Relaxed structures: K2TaNbO6

Shear strain was applied to K2TaNbO6 between [110] and [001]. The strain is the decrease of the right angle between them, in hundredths of a radian. Only the atoms relaxed in the strained cells.

K2TaNbO6 (P4/mmm), +1.5% shear strain between [110] and [001], relaxed in PBEsol (Quantum ESPRESSO):
{"group": "C2/m", "cell": {"a": 5.638, "b": 5.637, "c": 7.973, "beta": 90.86}, "sites": [["K", "4i", 0, 0.5, 0.7508], ["Nb", "2a", 0, 0, 0], ["O", "4e", 0.25, 0.25, 0], ["O", "4f", 0.25, 0.25, 0.5], ["O", "4i", 0.0001, 0, 0.7501], ["Ta", "2c", 0, 0, 0.5]]}

K2TaNbO6 (P4/mmm), +3% shear strain between [110] and [001], relaxed in PBEsol (Quantum ESPRESSO):
{"group": "C2/m", "cell": {"a": 5.638, "b": 5.637, "c": 7.974, "beta": 91.72}, "sites": [["K", "4i", 0, 0.5, 0.7511], ["Nb", "2a", 0, 0, 0], ["O", "4e", 0.25, 0.25, 0], ["O", "4f", 0.25, 0.25, 0.5], ["O", "4i", 0.0001, 0, 0.7502], ["Ta", "2c", 0, 0, 0.5]]}

K2TaNbO6 (P4/mmm), +4.5% shear strain between [110] and [001], relaxed in PBEsol (Quantum ESPRESSO):
{"group": "C2/m", "cell": {"a": 5.639, "b": 5.637, "c": 7.975, "beta": 92.58}, "sites": [["K", "4i", 0, 0.5, 0.2488], ["Nb", "2a", 0, 0, 0], ["O", "4e", 0.25, 0.25, 0], ["O", "4f", 0.25, 0.25, 0.5], ["O", "4i", 0.0002, 0, 0.7502], ["Ta", "2c", 0, 0, 0.5]]}
